Relaxed structures: FePd

Films of FePd with (11-20) faces were cut to different thicknesses. Each has the bulk's composition, and bare surfaces. Indices refer to the conventional cell of the ordered crystal (R-3m). On the cubic axes of the simpler crystal in which Fe and Pd aren't told apart, (11-20) is of the type {110}. The in-plane lattice was held at the bulk's, and all atoms relaxed.

The (11-20) surface of FePd (R-3m), 9.3 Å film, spin-polarized, relaxed in PBEsol (Quantum ESPRESSO):
14
Lattice="4.5609 -0.0032 0 -1.5675 4.3627 0 0 0 21.009" pbc="T T F"
Pd 2.28 -0.002 6.496
Fe -0.784 2.181 6.772
Pd 1.497 2.18 7.776
Fe 0 0 7.864
Pd 2.28 -0.002 9.166
Fe -0.784 2.181 9.191
Fe 0 0 10.505
Pd 1.497 2.18 10.505
Pd 2.28 -0.002 11.843
Fe -0.784 2.181 11.818
Fe 0 0 13.145
Pd 1.497 2.18 13.233
Fe -0.784 2.181 14.237
Pd 2.28 -0.002 14.513
